Crystal record: Pb3C2Ge (Cm)

This crystal was modelled from Si3C2Ge (Cm; itself made from SiC by substitution) by replacing Si by Pb.

The geometry is from PBEsol (VASP, 520 eV cutoff) under symmetry constraints. Values from the machine-learned potential PET-OMat-S and rSCAN (VASP) follow a separate relaxation.

Computing times, on virtual CPUs of a shared server
Method | k-points | One run
PBEsol (VASP) | 8×4×8 | 4.3 min on 8 CPUs
rSCAN (VASP) | 8×4×8 | 4.7 min on 16 CPUs
PET-OMat-S | n/a | under 1 s on 1 CPU
One run is the wall time to compute the 12-atom cell from scratch, at fixed geometry with those k-points, plus any analysis of its bands, orbitals and charges, which differs between methods.

The density of states is a broadened average over interpolated bands, and can be 20% or more from the value at the Fermi level itself. The formation energy's elemental references include diamond-cubic C.

The crystal is monoclinic (Cm). Its primitive cell in POSCAR format:
Pb3C2Ge
1.0
-3.8736 0 0
0 -1.8141 7.8721
1.9368 8.7246 0.0893
C Pb Ge
4 6 2
Direct
0.3274 0.6451 0.6548
0.6713 0.817 0.3426
0.6598 0.3527 0.3196
0.0011 0.5197 0.0022
0.2477 0.8385 0.4953
0.5797 0.5555 0.1594
0.9041 0.6774 0.8082
0.9331 0.2468 0.8663
0.2358 0.3931 0.4717
0.6108 0.0526 0.2215
0.0031 0.9868 0.0062
0.3261 0.1649 0.6522

Method | Formation energy (eV/atom) | Volume per atom (Å³) | Bulk modulus (GPa) | Density of states within 0.4 eV of E_F (states/eV per atom)
PBEsol | 1.172 | 22.22 | n/a | 0.19
PET-OMat-S | 1.134 | 23.32 | 58 | n/a
rSCAN | n/a | 22.60 | n/a | 0.15

It has no band gap in PBEsol, and the states at the Fermi level are mainly Ge p, Pb p and C p.

At 0 K, PET-OMat-S finds no imaginary vibration in a supercell of 24 atoms. In PBEsol it is unstable against its elements.